ReMo2S4SeTe (Cm)

This crystal was built from Mo3S4SeTe (Cm; itself made from MoS2 by substitution) by replacing 33.3% of the Mo by Re in an ordered pattern.

We optimised the atoms and lattice with plane-wave r2SCAN+D3(BJ) in our DFT code, keeping the symmetry. We then ran the hybrid HSE06+D3(BJ) (our DFT code) on the result. For comparison we relaxed it with rVV10 (our DFT code).

Computing times, on virtual CPUs of a shared AMD EPYC server
Method | k-points | One run
r2SCAN+D3(BJ) (our DFT code) | 10×10×10 | 2 min on 4 CPUs
r2SCAN+D3(BJ) (VASP) | 10×10×10 | not given
rVV10 (our DFT code) | 10×10×10 | 3 min on 2 CPUs
SCAN (VASP) | 10×10×10 | not given
TASK (VASP) | 10×10×10 | not given
HSE06+D3(BJ) (our DFT code) | 10×10×10 | 2.3 min on 16 CPUs
One run is the wall time to compute the 9-atom cell from scratch, at fixed geometry with those k-points, plus any analysis of its bands, orbitals and charges, which differs between methods.

The formation energy's elemental references include the S8 molecule. HSE06+D3(BJ) tends to make a metal's bands too wide and its moments too large, so a GGA is often nearer to measurement. The density of states is a broadened average over interpolated bands, and can be 20% or more from the value at the Fermi level itself.

The crystal is monoclinic (Cm). Its primitive cell in extended XYZ format, in Å:
9
Lattice="0 -3.2463 0 -6.4835 1.6232 0.0276 -1.1157 1.6232 -8.3258" pbc="T T T"
S -1.67 0 -1.662
S -2.211 -1.623 -4.392
S -5.601 0 -4.863
S -6.055 1.623 -7.522
Se -2.709 0 -7.188
Re -1.135 1.623 -8.298
Mo -6.855 0 -2.838
Mo -0.803 0 -5.482
Te -4.807 -1.623 -2.053

Property | Method and value
Formation energy (eV/atom) | r2SCAN+D3(BJ) gives −0.674, rVV10 gives −0.578
Volume per atom (Å³) | r2SCAN+D3(BJ) gives 19.48, rVV10 gives 20.21
Density of states within 0.4 eV of E_F (states/eV per atom) | r2SCAN+D3(BJ) gives 0.54, HSE06+D3(BJ) gives 0.40, rVV10 gives 0.60

It has no band gap in r2SCAN+D3(BJ), and the states at the Fermi level are mainly Mo d and Re d. It has none in HSE06+D3(BJ) either.

Its r2SCAN+D3(BJ) energy of mixing from Mo3S4SeTe and Re3S4SeTe in the Cm structure is +28 meV/atom.